Relaxed structures: Fe3Ge

In Fe3Ge, one Fe atom in 24 was replaced by Na, Ta or Re. All runs used one cell of 32 atoms, in which the atoms and the lattice relaxed.

Na substituting for Fe in Fe3Ge (Pm-3m), 1 in 24, spin-polarized, relaxed in r2SCAN:
{"group": "P4/mmm", "cell": {"a": 7.361, "c": 7.448}, "sites": [["Fe", "1b", 0, 0, 0.5], ["Fe", "1c", 0.5, 0.5, 0], ["Fe", "1d", 0.5, 0.5, 0.5], ["Fe", "2e", 0, 0.5, 0.5], ["Fe", "2f", 0, 0.5, 0], ["Fe", "8s", 0, 0.2591, 0.2551], ["Fe", "8t", 0.2534, 0.5, 0.251], ["Ge", "4j", 0.2572, 0.2572, 0], ["Ge", "4k", 0.2507, 0.2507, 0.5], ["Na", "1a", 0, 0, 0]]}

Na substituting for Fe in Fe3Ge (Pm-3m), 1 in 24, spin-polarized, relaxed in PBEsol:
{"group": "P4/mmm", "cell": {"a": 7.196, "c": 7.23}, "sites": [["Fe", "1b", 0, 0, 0.5], ["Fe", "1c", 0.5, 0.5, 0], ["Fe", "1d", 0.5, 0.5, 0.5], ["Fe", "2e", 0, 0.5, 0.5], ["Fe", "2f", 0, 0.5, 0], ["Fe", "8s", 0, 0.2604, 0.2542], ["Fe", "8t", 0.2519, 0.5, 0.252], ["Ge", "4j", 0.2573, 0.2573, 0], ["Ge", "4k", 0.2499, 0.2499, 0.5], ["Na", "1a", 0, 0, 0]]}

Na substituting for Fe in Fe3Ge (Pm-3m), 1 in 24, spin-polarized, relaxed in r2SCAN+rVV10:
{"group": "P4/mmm", "cell": {"a": 7.332, "c": 7.408}, "sites": [["Fe", "1b", 0, 0, 0.5], ["Fe", "1c", 0.5, 0.5, 0], ["Fe", "1d", 0.5, 0.5, 0.5], ["Fe", "2e", 0, 0.5, 0.5], ["Fe", "2f", 0, 0.5, 0], ["Fe", "8s", 0, 0.259, 0.2548], ["Fe", "8t", 0.2534, 0.5, 0.2512], ["Ge", "4j", 0.2569, 0.2569, 0], ["Ge", "4k", 0.2505, 0.2505, 0.5], ["Na", "1a", 0, 0, 0]]}

Na substituting for Fe in Fe3Ge (Pm-3m), 1 in 24, spin-polarized, relaxed in HSE06:
{"group": "P4/mmm", "cell": {"a": 7.425, "c": 7.662}, "sites": [["Fe", "1b", 0, 0, 0.5], ["Fe", "1c", 0.5, 0.5, 0], ["Fe", "1d", 0.5, 0.5, 0.5], ["Fe", "2e", 0, 0.5, 0.5], ["Fe", "2f", 0, 0.5, 0], ["Fe", "8s", 0, 0.2582, 0.2517], ["Fe", "8t", 0.2542, 0.5, 0.2498], ["Ge", "4j", 0.2583, 0.2583, 0], ["Ge", "4k", 0.2506, 0.2506, 0.5], ["Na", "1a", 0, 0, 0]]}

Ta substituting for Fe in Fe3Ge (Pm-3m), 1 in 24, spin-polarized, relaxed in r2SCAN:
{"group": "P4/mmm", "cell": {"a": 7.361, "c": 7.407}, "sites": [["Fe", "1b", 0, 0, 0.5], ["Fe", "1c", 0.5, 0.5, 0], ["Fe", "1d", 0.5, 0.5, 0.5], ["Fe", "2e", 0, 0.5, 0.5], ["Fe", "2f", 0, 0.5, 0], ["Fe", "8s", 0, 0.2574, 0.2557], ["Fe", "8t", 0.2527, 0.5, 0.2517], ["Ge", "4j", 0.2556, 0.2556, 0], ["Ge", "4k", 0.2513, 0.2513, 0.5], ["Ta", "1a", 0, 0, 0]]}

Ta substituting for Fe in Fe3Ge (Pm-3m), 1 in 24, spin-polarized, relaxed in PBEsol:
{"group": "P4/mmm", "cell": {"a": 7.239, "c": 7.178}, "sites": [["Fe", "1b", 0, 0, 0.5], ["Fe", "1c", 0.5, 0.5, 0], ["Fe", "1d", 0.5, 0.5, 0.5], ["Fe", "2e", 0, 0.5, 0.5], ["Fe", "2f", 0, 0.5, 0], ["Fe", "8s", 0, 0.2577, 0.254], ["Fe", "8t", 0.2511, 0.5, 0.2533], ["Ge", "4j", 0.2588, 0.2588, 0], ["Ge", "4k", 0.2499, 0.2499, 0.5], ["Ta", "1a", 0, 0, 0]]}

Ta substituting for Fe in Fe3Ge (Pm-3m), 1 in 24, spin-polarized, relaxed in r2SCAN+rVV10:
{"group": "P4/mmm", "cell": {"a": 7.334, "c": 7.375}, "sites": [["Fe", "1b", 0, 0, 0.5], ["Fe", "1c", 0.5, 0.5, 0], ["Fe", "1d", 0.5, 0.5, 0.5], ["Fe", "2e", 0, 0.5, 0.5], ["Fe", "2f", 0, 0.5, 0], ["Fe", "8s", 0, 0.2574, 0.2557], ["Fe", "8t", 0.2526, 0.5, 0.2518], ["Ge", "4j", 0.2556, 0.2556, 0], ["Ge", "4k", 0.2512, 0.2512, 0.5], ["Ta", "1a", 0, 0, 0]]}

Ta substituting for Fe in Fe3Ge (Pm-3m), 1 in 24, spin-polarized, relaxed in HSE06:
{"group": "P4/mmm", "cell": {"a": 7.452, "c": 7.471}, "sites": [["Fe", "1b", 0, 0, 0.5], ["Fe", "1c", 0.5, 0.5, 0], ["Fe", "1d", 0.5, 0.5, 0.5], ["Fe", "2e", 0, 0.5, 0.5], ["Fe", "2f", 0, 0.5, 0], ["Fe", "8s", 0, 0.2569, 0.2564], ["Fe", "8t", 0.2526, 0.5, 0.2507], ["Ge", "4j", 0.2539, 0.2539, 0], ["Ge", "4k", 0.2518, 0.2518, 0.5], ["Ta", "1a", 0, 0, 0]]}

Re substituting for Fe in Fe3Ge (Pm-3m), 1 in 24, spin-polarized, relaxed in r2SCAN:
{"group": "P4/mmm", "cell": {"a": 7.34, "c": 7.356}, "sites": [["Fe", "1b", 0, 0, 0.5], ["Fe", "1c", 0.5, 0.5, 0], ["Fe", "1d", 0.5, 0.5, 0.5], ["Fe", "2e", 0, 0.5, 0.5], ["Fe", "2f", 0, 0.5, 0], ["Fe", "8s", 0, 0.2532, 0.2552], ["Fe", "8t", 0.251, 0.5, 0.2492], ["Ge", "4j", 0.2503, 0.2503, 0], ["Ge", "4k", 0.252, 0.252, 0.5], ["Re", "1a", 0, 0, 0]]}

Re substituting for Fe in Fe3Ge (Pm-3m), 1 in 24, spin-polarized, relaxed in PBEsol:
{"group": "P4/mmm", "cell": {"a": 7.19, "c": 7.252}, "sites": [["Fe", "1b", 0, 0, 0.5], ["Fe", "1c", 0.5, 0.5, 0], ["Fe", "1d", 0.5, 0.5, 0.5], ["Fe", "2e", 0, 0.5, 0.5], ["Fe", "2f", 0, 0.5, 0], ["Fe", "8s", 0, 0.2541, 0.2548], ["Fe", "8t", 0.2507, 0.5, 0.2505], ["Ge", "4j", 0.2527, 0.2527, 0], ["Ge", "4k", 0.2513, 0.2513, 0.5], ["Re", "1a", 0, 0, 0]]}

Re substituting for Fe in Fe3Ge (Pm-3m), 1 in 24, spin-polarized, relaxed in r2SCAN+rVV10:
{"group": "P4/mmm", "cell": {"a": 7.314, "c": 7.329}, "sites": [["Fe", "1b", 0, 0, 0.5], ["Fe", "1c", 0.5, 0.5, 0], ["Fe", "1d", 0.5, 0.5, 0.5], ["Fe", "2e", 0, 0.5, 0.5], ["Fe", "2f", 0, 0.5, 0], ["Fe", "8s", 0, 0.2533, 0.2552], ["Fe", "8t", 0.2509, 0.5, 0.2492], ["Ge", "4j", 0.2505, 0.2505, 0], ["Ge", "4k", 0.2519, 0.2519, 0.5], ["Re", "1a", 0, 0, 0]]}

Re substituting for Fe in Fe3Ge (Pm-3m), 1 in 24, spin-polarized, relaxed in HSE06:
{"group": "P4/mmm", "cell": {"a": 7.452, "c": 7.423}, "sites": [["Fe", "1b", 0, 0, 0.5], ["Fe", "1c", 0.5, 0.5, 0], ["Fe", "1d", 0.5, 0.5, 0.5], ["Fe", "2e", 0, 0.5, 0.5], ["Fe", "2f", 0, 0.5, 0], ["Fe", "8s", 0, 0.2524, 0.2571], ["Fe", "8t", 0.251, 0.5, 0.2469], ["Ge", "4j", 0.2469, 0.2469, 0], ["Ge", "4k", 0.2533, 0.2533, 0.5], ["Re", "1a", 0, 0, 0]]}
